Relaxed structures: Ge

The amount of As in Ge was varied, by putting it in place of one Ge atom in cells of 54, 32 and 16 atoms. In each cell the atoms and the lattice relaxed.

As substituting for Ge in Ge (Fd-3m), 1.85% As, relaxed in PBE (GPAW):
{"group": "F-43m", "cell": {"a": 17.352}, "sites": [["As", "4a", 0, 0, 0], ["Ge", "4c", 0.25, 0.25, 0.25], ["Ge", "16e", 0.0834, 0.0834, 0.5834], ["Ge", "16e", 0.085, 0.085, 0.915], ["Ge", "16e", 0.1666, 0.1666, 0.6666], ["Ge", "16e", 0.1668, 0.1668, 0.3332], ["Ge", "24f", 0, 0, 0.3336], ["Ge", "24g", 0.0837, 0.25, 0.75], ["Ge", "48h", 0.0009, 0.1671, 0.1671], ["Ge", "48h", 0.0833, 0.0833, 0.2505]]}

As substituting for Ge in Ge (Fd-3m), 3.12% As, relaxed in PBE (GPAW):
{"group": "I-43m", "cell": {"a": 11.577}, "sites": [["As", "2a", 0, 0, 0], ["Ge", "6b", 0, 0, 0.5], ["Ge", "8c", 0.1273, 0.1273, 0.1273], ["Ge", "24g", 0.0017, 0.2503, 0.7497], ["Ge", "24g", 0.1244, 0.3748, 0.3748]]}

As substituting for Ge in Ge (Fd-3m), 6.25% As, relaxed in PBE (GPAW):
{"group": "F-43m", "cell": {"a": 11.604}, "sites": [["As", "4a", 0, 0, 0], ["Ge", "4b", 0, 0, 0.5], ["Ge", "16e", 0.1244, 0.1244, 0.3756], ["Ge", "16e", 0.1278, 0.1278, 0.8722], ["Ge", "24g", 0.0023, 0.25, 0.25]]}
